Orthorhombic BaMnSb from first principles

The starting structure is that of EuPdSb (Pnma), with Pd replaced by Mn, and Eu replaced by Ba.

VASP relaxed the atoms and the lattice in PBE, with PBE PAW potentials (Mn_pv, Sb, Ba_sv_GW), a 520 eV cutoff, Gaussian smearing of 0.1 eV and 3×5×3 k-points along the computed cell's own vectors. The spins are collinear and spin–orbit coupling is left out, so no moment has an orbital part. An atom's moment is the part within a sphere round it, so the atoms' moments needn't add up to the cell's. In a test, such moments on V to Ni lay typically 0.2 to 0.4 μB from measured ordered moments. In a test, a search of spin orders like the one below ended with antiparallel spins for three in four known antiferromagnets, and with parallel ones for seven in eight ferromagnets.

Computing times, on virtual CPUs of a shared Intel Xeon server
Method | k-points | Work | Runs | Total CPU time
PBE (VASP) | 3×5×3 | 1 cell of 12 atoms, relaxed | 8 | 3.8 h
A total includes any relaxation, mostly from another method's geometry, and further runs for band edges, spin states, other properties or references, whose cells and meshes can differ.

The PBE formation energy is against the pure elements, each relaxed by the same method, and has no fitted corrections. In a test on known compounds, such values lay typically 0.05 eV per atom from measured enthalpies, and over 0.18 in one case of ten. It doesn't show whether the crystal is stable against other compounds.

Net spin moment of the 12-atom cell: PBE gives 15.95 μB
Formation energy: PBE gives −0.345 eV/atom
Volume: PBE gives 28.59 Å³ per atom

In PBE the state given has parallel spins, and no gap or one of under 0.1 eV. Its spins started with sizes of 4 μB on Mn. The crystal was first relaxed from a start with parallel spins, and two other patterns of signs were then tried at that geometry. The first state is the one given. The nearest other had antiparallel spins that cancel, and lay within 1 meV per atom of Mn of it, above or below. So small a difference leaves the true order open. The relaxation kept the symmetry of the atoms and their starting spins. Any distortions of under 0.02 Å were then averaged out.

The crystal is orthorhombic (Pnma). Its 12-atom cell in JSON:
{"lattice_angstrom": [[8.3867, 0.0, 0.0], [0.0, 4.9607, 0.0], [0.0, 0.0, 8.2459]], "species": ["Mn", "Mn", "Mn", "Mn", "Sb", "Sb", "Sb", "Sb", "Ba", "Ba", "Ba", "Ba"], "fractional": [[0.8437, 0.25, 0.4231], [0.3437, 0.25, 0.0769], [0.1563, 0.75, 0.5769], [0.6563, 0.75, 0.9231], [0.1923, 0.25, 0.4043], [0.6923, 0.25, 0.0957], [0.8077, 0.75, 0.5957], [0.3077, 0.75, 0.9043], [0.5062, 0.25, 0.6886], [0.0062, 0.25, 0.8114], [0.4938, 0.75, 0.3114], [0.9938, 0.75, 0.1886]]}

Spin moments in μB, in the same order of atoms:
PBE: 3.81 3.81 3.81 3.81 −0.01 −0.01 −0.01 −0.01 −0.01 −0.01 −0.01 −0.01